Relaxed structures: LiGe2P3

The Li and Ge atoms of LiGe2P3 were arranged in different patterns on the sites that they share. All patterns used one cell of 12 atoms with 6 of these sites, and the atoms and the lattice relaxed.

LiGe2P3 (Imm2), relaxed in LDA (SIESTA):
{"group": "Imm2", "cell": {"a": 3.767, "b": 11.461, "c": 5.544}, "sites": [["Ge", "4d", 0, 0.1639, 0.9808], ["Li", "2b", 0, 0.5, 0.9999], ["P", "2a", 0, 0, 0.7476], ["P", "4d", 0, 0.3325, 0.7406]]}

LiGe2P3 (Cc), relaxed in PBEsol (VASP) (doubtful: it relaxed to a cell whose proportions differ from the given one's by over 8%):
{"group": "Cc", "cell": {"a": 6.615, "b": 11.722, "c": 6.525, "beta": 108.24}, "sites": [["Ge", "4a", 0.397, 0.0867, 0.502], ["Ge", "4a", 0.4242, 0.2425, 0.0058], ["Li", "4a", 0.4213, 0.4266, 0.4915], ["P", "4a", 0.037, 0.0996, 0.3692], ["P", "4a", 0.0395, 0.4251, 0.3807], ["P", "4a", 0.0438, 0.2507, 0.8879]]}

LiGe2P3 (Cc), relaxed in LDA (SIESTA):
{"group": "Cc", "cell": {"a": 6.597, "b": 11.66, "c": 6.528, "beta": 108.41}, "sites": [["Ge", "4a", 0.41, 0.2438, 0.9956], ["Ge", "4a", 0.4357, 0.0858, 0.4987], ["Li", "4a", 0.4115, 0.4251, 0.5054], ["P", "4a", 0.2897, 0.076, 0.1191], ["P", "4a", 0.2915, 0.2505, 0.6129], ["P", "4a", 0.2987, 0.4042, 0.1312]]}

LiGe2P3 (Cm), relaxed in PBEsol (VASP) (doubtful: it relaxed to a cell whose proportions differ from the given one's by over 8%):
{"group": "Cm", "cell": {"a": 6.594, "b": 11.562, "c": 6.631, "beta": 109.44}, "sites": [["Ge", "2a", 0.1523, 0.5, 0.963], ["Ge", "2a", 0.1744, 0, 0.5278], ["Ge", "4b", 0.1594, 0.3314, 0.5248], ["Li", "4b", 0.1748, 0.1724, 0.9897], ["P", "2a", 0.2781, 0.5, 0.3607], ["P", "2a", 0.2882, 0, 0.8915], ["P", "4b", 0.2762, 0.1675, 0.3683], ["P", "4b", 0.306, 0.3376, 0.8828]]}

LiGe2P3 (Cm), relaxed in LDA (SIESTA):
{"group": "Cm", "cell": {"a": 6.591, "b": 11.536, "c": 6.593, "beta": 109.47}, "sites": [["Ge", "2a", 0.1575, 0, 0.4737], ["Ge", "2a", 0.1815, 0.5, 0.0354], ["Ge", "4b", 0.1725, 0.331, 0.4755], ["Li", "4b", 0.1616, 0.1714, 0.0121], ["P", "2a", 0.0469, 0, 0.1067], ["P", "2a", 0.0536, 0.5, 0.6378], ["P", "4b", 0.0274, 0.3358, 0.1131], ["P", "4b", 0.0559, 0.1675, 0.6352]]}
